Computed properties of Hf2ZrSiC4 (P3m1)

The starting structure is that of SiC (P6_3mc), with 1/2 of the Si replaced by Hf and 1/4 of the Si replaced by Zr in one ordered arrangement.

Structure relaxed by r2SCAN in our DFT code. Relaxed separately: the hybrid HSE06 (our DFT code) and PBEsol (our DFT code).

Computing times, on virtual CPUs of a shared AMD EPYC server
Method | k-points | One run
r2SCAN (our DFT code) | 13×13×4 | 96 s on 1 CPU
r2SCAN (VASP) | 13×13×4 | not given
PBEsol (our DFT code) | 13×13×4 | 84 s on 1 CPU
SCAN (VASP) | 13×13×4 | not given
MN15-L (VASP) | 13×13×4 | not given
HSE06 (our DFT code) | 12×12×4 | 69 s on 8 CPUs
RPA@r2SCAN (VASP) | n/a | not given
One run is the wall time to compute the 8-atom cell from scratch, at fixed geometry with those k-points, plus any analysis of its bands, orbitals and charges, which differs between methods. The RPA's time for a cell covers about twenty starts of its program, on the primitive cell and several k-meshes, which count as one run.

The formation energy's elemental references include diamond-cubic C.

Band gap (eV): r2SCAN gives 1.33, HSE06 gives 1.77, PBEsol gives 0.93
Formation energy (eV/atom): r2SCAN gives −0.346, HSE06 gives −0.240, PBEsol gives −0.162
Volume per atom (Å³): r2SCAN gives 14.62, HSE06 gives 14.58, PBEsol gives 14.37
Bulk modulus (GPa): r2SCAN gives 163, HSE06 gives 166, PBEsol gives 163
Harmonic-mean electron mass (m_e): HSE06 gives 0.682, PBEsol gives 0.660
Harmonic-mean hole mass (m_e): r2SCAN gives 0.94, HSE06 gives 0.88, PBEsol gives 0.93

In r2SCAN the gap is indirect; the conduction edge is mainly Hf d and Zr d.

At 0 K, PBEsol finds no imaginary vibration at the zone centre. The RPA's numerical error is about 5 meV per atom in a crystal with a clear gap and 15 in one without, or at times three times that, so it doesn't resolve smaller differences. In RPA@r2SCAN (VASP), at the r2SCAN geometry, this crystal's formation energy from the elements is −0.234 eV/atom.

The crystal is trigonal, P3m1 (No. 156), with a = 3.507 Å, c = 10.984 Å. Its sites are C 1c (2/3, 1/3, 0.7463), 1b (1/3, 2/3, 0.2635), 1a (0, 0, 0.4753), 1a (0, 0, 0.0062); Si 1b (1/3, 2/3, 0.4299); Zr 1a (0, 0, 0.6809); Hf 1c (2/3, 1/3, 0.9437), 1a (0, 0, 0.2062). Hf has 4 C at 2.12 to 2.20 Å; Zr has 4 C at 2.15 to 2.26 Å; Si has 4 C at 1.83 to 2.09 Å.